Relaxed structures: Mg2Cd3S4Te

Films of Mg2Cd3S4Te with (11-20) faces were cut to different thicknesses. Each has the bulk's composition, and bare surfaces. Indices refer to the conventional cell of the ordered crystal (R3m). The in-plane lattice was held at the bulk's, and all atoms relaxed.

Mg2Cd3S4Te (R3m), relaxed in HSE06:
{"group": "R3m", "cell": {"a": 4.203, "c": 51.696}, "sites": [["Cd", "3a", 0, 0, 0.1999], ["Cd", "3a", 0, 0, 0.5984], ["Cd", "3a", 0, 0, 0.8012], ["Mg", "3a", 0, 0, 0.4052], ["Mg", "3a", 0, 0, 0.9949], ["S", "3a", 0, 0, 0.1506], ["S", "3a", 0, 0, 0.5491], ["S", "3a", 0, 0, 0.7518], ["S", "3a", 0, 0, 0.9477], ["Te", "3a", 0, 0, 0.3513]]}

Mg2Cd3S4Te (R3m), relaxed in r2SCAN+rVV10:
{"group": "R3m", "cell": {"a": 4.184, "c": 51.39}, "sites": [["Cd", "3a", 0, 0, 0.1986], ["Cd", "3a", 0, 0, 0.4017], ["Cd", "3a", 0, 0, 0.8], ["Mg", "3a", 0, 0, 0.0052], ["Mg", "3a", 0, 0, 0.5946], ["S", "3a", 0, 0, 0.0526], ["S", "3a", 0, 0, 0.2481], ["S", "3a", 0, 0, 0.451], ["S", "3a", 0, 0, 0.8494], ["Te", "3a", 0, 0, 0.6487]]}

The (11-20) surface of Mg2Cd3S4Te (R3m), 4.2 Å film, relaxed in HSE06:
20
Lattice="17.4021 -0.0009 0 -1.0147 7.2084 0 0 0 15.0849" pbc="T T F"
Te 0.541 5.451 6.152
S 4.066 2.181 6.414
S 11.452 0.123 6.453
S 14.649 2.651 6.454
S 7.234 4.822 6.457
Cd 6.338 2.641 7.191
Mg 16.802 3.209 7.224
Cd 13.721 0.509 7.281
Cd 9.518 5.182 7.266
Mg 2.727 3.863 7.504
Mg 3.235 0.258 7.581
Cd 10.025 1.578 7.819
Cd 13.214 4.113 7.803
Cd 5.831 6.245 7.894
Mg 16.295 6.813 7.861
S 7.742 1.218 8.627
S 10.944 3.727 8.632
S 14.142 6.255 8.631
S 3.559 5.785 8.671
Te 1.049 1.847 8.933

The (11-20) surface of Mg2Cd3S4Te (R3m), 4.2 Å film, relaxed in PBEsol:
20
Lattice="17.2711 0.0001 0 -1.0066 7.1514 0 0 0 15.0849" pbc="T T F"
Te 0.549 5.419 6.135
S 11.36 0.117 6.442
S 4.055 2.168 6.383
S 14.524 2.614 6.439
S 7.183 4.784 6.447
Cd 6.297 2.617 7.204
Cd 13.606 0.491 7.301
Mg 16.659 3.21 7.259
Cd 9.444 5.137 7.281
Mg 2.718 3.839 7.5
Mg 3.221 0.263 7.585
Cd 9.947 1.561 7.803
Cd 13.103 4.066 7.784
Mg 16.156 6.785 7.826
Cd 5.794 6.193 7.881
S 7.687 1.208 8.638
S 10.857 3.692 8.643
S 14.021 6.19 8.645
S 3.551 5.744 8.702
Te 1.052 1.843 8.95

The (11-20) surface of Mg2Cd3S4Te (R3m), 4.2 Å film, relaxed in r2SCAN:
20
Lattice="17.3741 -0.0045 0 -1.0145 7.2073 0 0 0 15.0849" pbc="T T F"
Te 0.537 5.464 6.15
S 11.432 0.116 6.44
S 4.068 2.182 6.411
S 14.625 2.632 6.446
S 7.227 4.817 6.44
Cd 6.334 2.638 7.206
Mg 16.764 3.226 7.234
Cd 13.691 0.495 7.299
Cd 9.5 5.176 7.277
Mg 2.724 3.863 7.504
Mg 3.231 0.259 7.581
Cd 10.007 1.572 7.808
Cd 13.184 4.099 7.786
Cd 5.826 6.242 7.879
Mg 16.257 6.829 7.851
S 7.734 1.213 8.644
S 10.925 3.72 8.645
S 14.118 6.236 8.638
S 3.56 5.785 8.674
Te 1.044 1.86 8.935

The (11-20) surface of Mg2Cd3S4Te (R3m), 4.2 Å film, relaxed in r2SCAN+rVV10:
20
Lattice="17.2997 -0.0046 0 -1.0102 7.177 0 0 0 15.0849" pbc="T T F"
Te 0.536 5.452 6.142
S 11.383 0.114 6.428
S 4.051 2.171 6.398
S 14.562 2.617 6.433
S 7.195 4.795 6.427
Cd 6.308 2.623 7.21
Mg 16.691 3.221 7.236
Cd 13.632 0.488 7.305
Cd 9.459 5.15 7.28
Mg 2.713 3.848 7.5
Mg 3.218 0.26 7.584
Cd 9.965 1.562 7.804
Cd 13.127 4.076 7.78
Mg 16.185 6.809 7.849
Cd 5.803 6.212 7.875
S 7.701 1.207 8.658
S 10.878 3.703 8.657
S 3.546 5.759 8.687
S 14.057 6.205 8.652
Te 1.041 1.863 8.943

The (11-20) surface of Mg2Cd3S4Te (R3m), 6.3 Å film, relaxed in HSE06:
30
Lattice="17.4021 -0.0009 0 -1.0147 7.2084 0 0 0 17.1697" pbc="T T F"
Te 0.001 6.21 6.077
S 11.303 0.288 6.413
S 14.27 3.168 6.394
S 7.218 4.661 6.423
S 4.208 1.761 6.553
Mg 16.559 3.711 6.649
Cd 13.661 0.833 6.868
Cd 6.569 2.337 6.889
Cd 9.583 5.187 6.877
Mg 2.565 6.694 6.878
S 7.845 0.964 8.585
Cd 10.393 1.29 8.585
Te 0.607 2.458 8.585
Mg 3.372 2.849 8.585
S 10.848 3.826 8.585
Cd 13.408 4.156 8.585
S 3.689 5.348 8.585
Cd 6.27 5.661 8.585
S 13.923 6.687 8.585
Mg 16.381 6.975 8.585
Cd 13.661 0.833 10.302
Cd 6.569 2.337 10.281
Cd 9.583 5.187 10.293
Mg 2.565 6.694 10.292
Mg 16.559 3.711 10.521
S 4.208 1.761 10.617
S 7.218 4.661 10.747
S 11.303 0.288 10.757
S 14.27 3.168 10.776
Te 0.001 6.21 11.092

The (11-20) surface of Mg2Cd3S4Te (R3m), 6.3 Å film, relaxed in PBEsol:
30
Lattice="17.2711 0.0001 0 -1.0066 7.1514 0 0 0 17.1697" pbc="T T F"
Te -0.008 6.176 6.064
S 11.204 0.289 6.41
S 14.126 3.145 6.388
S 7.164 4.631 6.422
S 4.186 1.768 6.531
Mg 16.421 3.682 6.664
Cd 13.536 0.832 6.924
Cd 6.523 2.331 6.944
Cd 9.503 5.155 6.935
Mg 2.553 6.644 6.885
S 7.805 0.94 8.585
Cd 10.332 1.262 8.585
Te 0.618 2.434 8.585
Mg 3.376 2.824 8.585
S 10.779 3.775 8.585
Cd 13.317 4.102 8.585
S 3.691 5.307 8.585
Cd 6.246 5.6 8.585
S 13.815 6.613 8.585
Mg 16.275 6.899 8.585
Cd 13.536 0.832 10.245
Cd 6.523 2.331 10.226
Cd 9.503 5.155 10.235
Mg 2.553 6.644 10.285
Mg 16.421 3.682 10.505
S 4.186 1.768 10.639
S 7.164 4.631 10.747
S 11.204 0.289 10.759
S 14.126 3.145 10.781
Te -0.008 6.176 11.106

The (11-20) surface of Mg2Cd3S4Te (R3m), 6.3 Å film, relaxed in r2SCAN:
30
Lattice="17.3741 -0.0045 0 -1.0145 7.2073 0 0 0 17.1697" pbc="T T F"
Te 0 6.211 6.07
S 11.283 0.287 6.402
S 14.237 3.164 6.383
S 7.2 4.664 6.414
S 4.201 1.766 6.553
Mg 16.528 3.707 6.64
Cd 13.636 0.831 6.89
Cd 6.559 2.342 6.913
Cd 9.56 5.191 6.899
Mg 2.566 6.694 6.87
S 7.844 0.951 8.585
Cd 10.391 1.276 8.585
Te 0.597 2.462 8.585
Mg 3.362 2.853 8.585
S 10.834 3.812 8.585
Cd 13.391 4.137 8.585
S 3.682 5.349 8.585
Cd 6.263 5.65 8.585
S 13.906 6.667 8.585
Mg 16.362 6.97 8.585
Cd 13.636 0.831 10.28
Cd 6.559 2.342 10.256
Cd 9.56 5.191 10.271
Mg 2.566 6.694 10.3
Mg 16.528 3.707 10.53
S 4.201 1.766 10.617
S 11.283 0.287 10.767
S 14.237 3.164 10.786
S 7.2 4.664 10.755
Te 0 6.211 11.1

The (11-20) surface of Mg2Cd3S4Te (R3m), 6.3 Å film, relaxed in r2SCAN+rVV10:
30
Lattice="17.2997 -0.0046 0 -1.0102 7.177 0 0 0 17.1697" pbc="T T F"
Te -0.008 6.197 6.067
S 11.231 0.288 6.397
S 14.163 3.156 6.376
S 7.166 4.647 6.41
S 4.182 1.764 6.551
Mg 16.453 3.693 6.632
Cd 13.579 0.826 6.896
Cd 6.538 2.329 6.922
Cd 9.522 5.166 6.906
Mg 2.558 6.663 6.867
S 7.819 0.94 8.585
Cd 10.358 1.26 8.585
Te 0.588 2.459 8.585
Mg 3.349 2.839 8.585
S 10.79 3.79 8.585
Cd 13.339 4.112 8.585
S 3.669 5.326 8.585
Cd 6.242 5.616 8.585
S 13.848 6.636 8.585
Mg 16.297 6.94 8.585
Cd 6.538 2.329 10.248
Cd 13.579 0.826 10.273
Cd 9.522 5.166 10.263
Mg 2.558 6.663 10.303
Mg 16.453 3.693 10.538
S 4.182 1.764 10.619
S 11.231 0.288 10.773
S 14.163 3.156 10.793
S 7.166 4.647 10.76
Te -0.008 6.197 11.102

The (11-20) surface of Mg2Cd3S4Te (R3m), 8.3 Å film, relaxed in HSE06:
40
Lattice="17.4021 -0.0009 0 -1.0147 7.2084 0 0 0 19.2546" pbc="T T F"
Te 0.012 6.203 5.918
S 11.27 0.278 6.381
S 14.286 3.152 6.359
S 7.25 4.638 6.392
S 4.207 1.776 6.597
Mg 16.559 3.758 6.691
Cd 13.588 0.866 6.966
Cd 6.547 2.371 7.04
Cd 9.57 5.205 7.02
Mg 2.461 6.753 7.024
Mg 16.27 7.054 8.291
Cd 10.318 1.346 8.446
Cd 13.382 4.203 8.449
Cd 6.228 5.723 8.416
Mg 3.342 2.917 8.531
Te 0.584 2.488 8.622
S 3.682 5.394 8.634
S 13.864 6.716 8.623
S 7.797 0.994 8.705
S 10.851 3.843 8.672
S 7.29 4.598 10.549
S 11.358 0.239 10.583
S 4.189 1.79 10.62
S 14.371 3.112 10.631
Te 0.076 6.092 10.632
Mg 2.835 6.522 10.724
Cd 13.89 0.599 10.806
Cd 6.735 2.119 10.838
Cd 9.811 4.95 10.809
Mg 16.777 3.45 10.964
Cd 10.078 1.601 12.234
Mg 2.969 3.149 12.23
Cd 6.04 5.975 12.214
Cd 13.081 4.47 12.288
Mg 17.066 0.154 12.564
S 3.699 5.38 12.658
S 7.758 1.034 12.862
S 10.762 3.883 12.873
S 13.779 6.756 12.896
Te 0.52 2.599 13.337

The (11-20) surface of Mg2Cd3S4Te (R3m), 8.3 Å film, relaxed in PBEsol:
40
Lattice="17.2711 0.0001 0 -1.0066 7.1514 0 0 0 19.2546" pbc="T T F"
Te 0.004 6.162 5.898
S 11.171 0.274 6.391
S 14.148 3.124 6.365
S 7.204 4.598 6.405
S 4.19 1.78 6.571
Mg 16.421 3.736 6.737
Cd 13.455 0.871 7.041
Cd 6.501 2.36 7.107
Cd 9.488 5.176 7.097
Mg 2.43 6.715 7.058
Mg 16.144 6.995 8.271
Cd 6.199 5.666 8.423
Cd 10.247 1.327 8.452
Mg 3.347 2.899 8.524
Cd 13.28 4.161 8.453
S 3.679 5.36 8.649
S 13.747 6.651 8.648
S 7.752 0.972 8.727
Te 0.597 2.466 8.653
S 10.775 3.798 8.697
S 7.249 4.548 10.527
S 11.278 0.223 10.558
S 4.183 1.784 10.606
S 14.25 3.076 10.607
Te 0.093 6.042 10.602
Mg 2.844 6.475 10.731
Cd 13.783 0.585 10.802
Cd 6.702 2.09 10.832
Cd 9.743 4.902 10.803
Mg 16.647 3.42 10.983
Cd 5.997 5.936 12.147
Cd 9.991 1.601 12.157
Mg 2.933 3.139 12.196
Cd 12.952 4.446 12.213
Mg 16.924 0.16 12.518
S 3.686 5.356 12.683
S 7.707 1.022 12.849
S 10.668 3.85 12.864
S 13.644 6.7 12.889
Te 0.507 2.586 13.357

The (11-20) surface of Mg2Cd3S4Te (R3m), 8.3 Å film, relaxed in r2SCAN:
40
Lattice="17.3741 -0.0045 0 -1.0145 7.2073 0 0 0 19.2546" pbc="T T F"
Te 0.007 6.207 5.911
S 14.25 3.147 6.345
S 11.246 0.274 6.37
S 7.241 4.637 6.382
S 4.208 1.78 6.601
Mg 16.524 3.755 6.675
Cd 13.554 0.87 6.997
Mg 2.462 6.753 7.009
Cd 6.543 2.38 7.076
Cd 9.549 5.211 7.057
Mg 16.246 7.051 8.292
Cd 10.307 1.337 8.441
Cd 13.366 4.19 8.447
Cd 6.217 5.714 8.409
Mg 3.336 2.919 8.534
Te 0.576 2.493 8.613
S 3.673 5.396 8.631
S 13.842 6.704 8.63
S 7.791 0.982 8.724
S 10.838 3.83 8.684
S 7.284 4.585 10.531
S 11.346 0.226 10.57
S 4.18 1.792 10.624
S 14.349 3.1 10.624
Te 0.069 6.097 10.642
Mg 2.829 6.523 10.721
Cd 13.874 0.586 10.808
Cd 6.724 2.111 10.846
Cd 9.799 4.94 10.813
Mg 16.753 3.447 10.962
Cd 10.056 1.608 12.197
Mg 2.969 3.149 12.245
Cd 6.036 5.984 12.178
Cd 13.047 4.474 12.258
Mg 17.032 0.151 12.58
S 3.701 5.384 12.653
S 7.749 1.033 12.872
S 10.738 3.878 12.884
S 13.742 6.751 12.909
Te 0.514 2.603 13.344

The (11-20) surface of Mg2Cd3S4Te (R3m), 8.3 Å film, relaxed in r2SCAN+rVV10:
40
Lattice="17.2997 -0.0046 0 -1.0102 7.177 0 0 0 19.2546" pbc="T T F"
Te -0.001 6.189 5.907
S 14.179 3.135 6.338
S 11.191 0.275 6.366
S 7.213 4.618 6.379
S 4.192 1.78 6.6
Mg 16.453 3.736 6.67
Cd 13.491 0.866 7.013
Mg 2.451 6.727 7.011
Cd 6.523 2.371 7.098
Cd 9.51 5.19 7.078
Mg 16.176 7.021 8.29
Cd 10.266 1.327 8.44
Cd 13.315 4.166 8.446
Cd 6.192 5.687 8.404
Mg 3.323 2.909 8.534
Te 0.57 2.487 8.618
S 3.657 5.376 8.636
S 13.781 6.671 8.639
S 7.763 0.972 8.74
S 10.797 3.809 8.696
S 7.257 4.561 10.515
S 11.302 0.22 10.558
S 4.162 1.788 10.619
S 14.286 3.083 10.615
Te 0.065 6.076 10.637
Mg 2.818 6.498 10.721
Cd 13.82 0.577 10.808
Cd 9.761 4.915 10.815
Cd 6.697 2.098 10.851
Mg 16.681 3.432 10.964
Cd 10.015 1.601 12.176
Mg 2.956 3.138 12.243
Cd 12.985 4.454 12.241
Cd 6.018 5.959 12.157
Mg 16.958 0.148 12.584
S 3.687 5.369 12.655
S 7.718 1.029 12.876
S 10.686 3.863 12.889
S 13.674 6.723 12.916
Te 0.504 2.601 13.347
